Relaxed structures: CaRuZn

In CaRuZn, every Ru atom was replaced by Cu, Rh or Ir. Each began in the structure of CaRuZn, and the atoms and the lattice relaxed within its symmetry.

CaRuZn (Imma), relaxed in PBEsol (our DFT code):
{"group": "Imma", "cell": {"a": 5.132, "b": 5.396, "c": 7.603}, "sites": [["Ca", "4e", 0, 0.25, 0.6175], ["Ru", "4c", 0.25, 0.25, 0.25], ["Zn", "4a", 0, 0, 0]]}

CaRuZn (Imma), relaxed in N12 (VASP):
{"group": "Imma", "cell": {"a": 5.154, "b": 5.426, "c": 7.634}, "sites": [["Ca", "4e", 0, 0.25, 0.6177], ["Ru", "4c", 0.25, 0.25, 0.25], ["Zn", "4a", 0, 0, 0]]}

CaRuZn (Imma), relaxed in optB86b-vdW (VASP):
{"group": "Imma", "cell": {"a": 5.159, "b": 5.424, "c": 7.662}, "sites": [["Ca", "4e", 0, 0.25, 0.6175], ["Ru", "4c", 0.25, 0.25, 0.25], ["Zn", "4a", 0, 0, 0]]}

CaRuZn (Imma), relaxed in r2SCAN+SOC (our DFT code):
{"group": "Imma", "cell": {"a": 5.156, "b": 5.453, "c": 7.673}, "sites": [["Ca", "4e", 0, 0.25, 0.6171], ["Ru", "4c", 0.25, 0.25, 0.25], ["Zn", "4a", 0, 0, 0]]}

CaRuZn (Imma), relaxed in HSE06 (our DFT code):
{"group": "Imma", "cell": {"a": 5.123, "b": 5.497, "c": 7.762}, "sites": [["Ca", "4e", 0, 0.25, 0.6164], ["Ru", "4c", 0.25, 0.25, 0.25], ["Zn", "4a", 0, 0, 0]]}

CaRuZn (Imma), relaxed in LDA (SIESTA):
{"group": "Imma", "cell": {"a": 5.105, "b": 5.29, "c": 7.533}, "sites": [["Ca", "4e", 0, 0.25, 0.6181], ["Ru", "4c", 0.25, 0.25, 0.25], ["Zn", "4a", 0, 0, 0]]}

CaCuZn (Imma), relaxed in PBEsol (our DFT code):
{"group": "Imma", "cell": {"a": 5.322, "b": 5.381, "c": 7.479}, "sites": [["Ca", "4e", 0, 0.25, 0.1267], ["Cu", "4b", 0, 0, 0.5], ["Zn", "4d", 0.25, 0.25, 0.75]]}

CaCuZn (Imma), relaxed in N12 (VASP):
{"group": "Imma", "cell": {"a": 5.378, "b": 5.451, "c": 7.561}, "sites": [["Ca", "4e", 0, 0.25, 0.1261], ["Cu", "4b", 0, 0, 0.5], ["Zn", "4d", 0.25, 0.25, 0.75]]}

CaCuZn (Imma), relaxed in r2SCAN+SOC (our DFT code):
{"group": "Imma", "cell": {"a": 5.37, "b": 5.433, "c": 7.537}, "sites": [["Ca", "4e", 0, 0.25, 0.1266], ["Cu", "4b", 0, 0, 0.5], ["Zn", "4d", 0.25, 0.25, 0.75]]}

CaCuZn (Imma), relaxed in HSE06 (our DFT code):
{"group": "Imma", "cell": {"a": 5.475, "b": 5.547, "c": 7.692}, "sites": [["Ca", "4e", 0, 0.25, 0.126], ["Cu", "4b", 0, 0, 0.5], ["Zn", "4d", 0.25, 0.25, 0.75]]}

CaCuZn (Imma), relaxed in LDA (SIESTA):
{"group": "Imma", "cell": {"a": 5.256, "b": 5.29, "c": 7.379}, "sites": [["Ca", "4e", 0, 0.25, 0.1269], ["Cu", "4b", 0, 0, 0.5], ["Zn", "4d", 0.25, 0.25, 0.75]]}

CaRhZn (Imma), relaxed in PBEsol (our DFT code):
{"group": "Imma", "cell": {"a": 5.224, "b": 5.61, "c": 7.176}, "sites": [["Ca", "4e", 0, 0.25, 0.1336], ["Rh", "4b", 0, 0, 0.5], ["Zn", "4d", 0.25, 0.25, 0.75]]}

CaRhZn (Imma), relaxed in N12 (VASP):
{"group": "Imma", "cell": {"a": 5.28, "b": 5.641, "c": 7.187}, "sites": [["Ca", "4e", 0, 0.25, 0.1336], ["Rh", "4b", 0, 0, 0.5], ["Zn", "4d", 0.25, 0.25, 0.75]]}

CaRhZn (Imma), relaxed in r2SCAN+SOC (our DFT code):
{"group": "Imma", "cell": {"a": 5.266, "b": 5.672, "c": 7.198}, "sites": [["Ca", "4e", 0, 0.25, 0.1341], ["Rh", "4b", 0, 0, 0.5], ["Zn", "4d", 0.25, 0.25, 0.75]]}

CaRhZn (Imma), relaxed in HSE06 (our DFT code):
{"group": "Imma", "cell": {"a": 5.345, "b": 5.755, "c": 7.131}, "sites": [["Ca", "4e", 0, 0.25, 0.1369], ["Rh", "4b", 0, 0, 0.5], ["Zn", "4d", 0.25, 0.25, 0.75]]}

CaRhZn (Imma), relaxed in LDA (SIESTA):
{"group": "Imma", "cell": {"a": 5.127, "b": 5.545, "c": 7.131}, "sites": [["Ca", "4e", 0, 0.25, 0.1332], ["Rh", "4b", 0, 0, 0.5], ["Zn", "4d", 0.25, 0.25, 0.75]]}

CaIrZn (Imma), relaxed in PBEsol (our DFT code):
{"group": "Imma", "cell": {"a": 5.217, "b": 5.538, "c": 7.264}, "sites": [["Ca", "4e", 0, 0.25, 0.1335], ["Ir", "4b", 0, 0, 0.5], ["Zn", "4d", 0.25, 0.25, 0.75]]}

CaIrZn (Imma), relaxed in N12 (VASP):
{"group": "Imma", "cell": {"a": 5.246, "b": 5.561, "c": 7.273}, "sites": [["Ca", "4e", 0, 0.25, 0.1336], ["Ir", "4b", 0, 0, 0.5], ["Zn", "4d", 0.25, 0.25, 0.75]]}

CaIrZn (Imma), relaxed in optB86b-vdW (VASP):
{"group": "Imma", "cell": {"a": 5.237, "b": 5.602, "c": 7.303}, "sites": [["Ca", "4e", 0, 0.25, 0.1333], ["Ir", "4b", 0, 0, 0.5], ["Zn", "4d", 0.25, 0.25, 0.75]]}

CaIrZn (Imma), relaxed in r2SCAN+SOC (our DFT code):
{"group": "Imma", "cell": {"a": 5.276, "b": 5.535, "c": 7.339}, "sites": [["Ca", "4e", 0, 0.25, 0.1336], ["Ir", "4b", 0, 0, 0.5], ["Zn", "4d", 0.25, 0.25, 0.75]]}

CaIrZn (Imma), relaxed in HSE06 (our DFT code):
{"group": "Imma", "cell": {"a": 5.286, "b": 5.691, "c": 7.22}, "sites": [["Ca", "4e", 0, 0.25, 0.1359], ["Ir", "4b", 0, 0, 0.5], ["Zn", "4d", 0.25, 0.25, 0.75]]}

CaIrZn (Imma), relaxed in LDA (SIESTA):
{"group": "Imma", "cell": {"a": 5.158, "b": 5.508, "c": 7.193}, "sites": [["Ca", "4e", 0, 0.25, 0.1341], ["Ir", "4b", 0, 0, 0.5], ["Zn", "4d", 0.25, 0.25, 0.75]]}
